Relaxed structures: Sn2S3Te

In Sn2S3Te, one Te atom in 4 was replaced by Sb, I or Bi. All runs used one cell of 24 atoms, in which the atoms and the lattice relaxed.

Sb substituting for Te in Sn2S3Te (P3m1), 1 in 4, relaxed in PBE+D3(BJ) (VASP):
24
Lattice="3.7418 -6.4335 -0.005 -7.4852 -0.0009 -0.0903 -0.1543 -0.0989 -12.4481" pbc="T T T"
S -3.865 -4.384 -12.317
S -0.128 -4.362 -12.297
S -5.766 -1.131 -12.312
S -1.962 -1.118 -12.276
Sn -0.136 -6.514 -10.837
Sn -2.006 -3.293 -10.837
Sn 1.72 -3.303 -10.767
Sn 3.598 -6.514 -10.725
S -2.006 -5.442 -9.378
S -3.892 -2.236 -9.409
S 1.69 -5.456 -9.318
S -0.17 -2.254 -9.315
S -3.979 -4.344 -6.697
S -5.705 -1.264 -6.679
S -2.139 -1.248 -6.562
S -0.103 -4.314 -6.358
Sn -2.111 -5.504 -5.575
Sn -3.888 -2.282 -5.055
Sn 1.738 -5.559 -4.957
Sn -0.164 -2.113 -4.893
Te 1.811 -3.342 -2.94
Sb -2.806 -5.829 -2.833
Te -1.992 -3.106 -2.75
Te -3.815 -0.256 -2.768

I substituting for Te in Sn2S3Te (P3m1), 1 in 4, relaxed in PBE+D3(BJ) (VASP):
{"group": "P3m1", "cell": {"a": 7.53, "c": 12.165}, "sites": [["I", "1a", 0, 0, 0.2228], ["S", "1b", "1/3", "2/3", 0.7428], ["S", "1c", "2/3", "1/3", 0.5244], ["S", "1c", "2/3", "1/3", 0.983], ["S", "3d", 0.1596, 0.3193, 0.5191], ["S", "3d", 0.1676, 0.3352, 0.9823], ["S", "3d", 0.3325, 0.1662, 0.7446], ["Sn", "1a", 0, 0, 0.8634], ["Sn", "1b", "1/3", "2/3", 0.4084], ["Sn", "3d", 0.3442, 0.1721, 0.4009], ["Sn", "3d", 0.5001, 0.0003, 0.8623], ["Te", "3d", 0.0096, 0.5048, 0.2425]]}

Bi substituting for Te in Sn2S3Te (P3m1), 1 in 4, relaxed in PBE+D3(BJ) (VASP):
24
Lattice="3.7604 -6.4965 0.0699 -7.4257 0.0549 0.0133 0.0227 0.1513 -12.4962" pbc="T T T"
S 0.019 -4.182 -12.262
S -5.609 -0.893 -12.26
S -1.839 -0.941 -12.269
S -3.705 -4.211 -12.228
Sn -1.841 -3.099 -10.789
Sn 1.87 -3.117 -10.795
Sn 3.746 -6.356 -10.674
Sn 0.031 -6.31 -10.726
S -3.695 -1.982 -9.362
S -1.813 -5.2 -9.26
S 1.877 -5.224 -9.272
S 0.013 -2.031 -9.326
S -5.419 -0.948 -6.605
S -1.873 -0.835 -6.634
S -3.645 -4.014 -6.528
S -0.018 -4.191 -6.338
Sn 0.029 -1.888 -5.391
Sn 1.975 -5.169 -4.975
Sn -3.591 -1.968 -5.01
Sn -1.911 -5.32 -4.907
Te 0.211 -6.391 -2.882
Te -1.971 -3.338 -2.698
Te -5.332 -2.941 -2.704
Bi -0.175 -1.034 -2.547
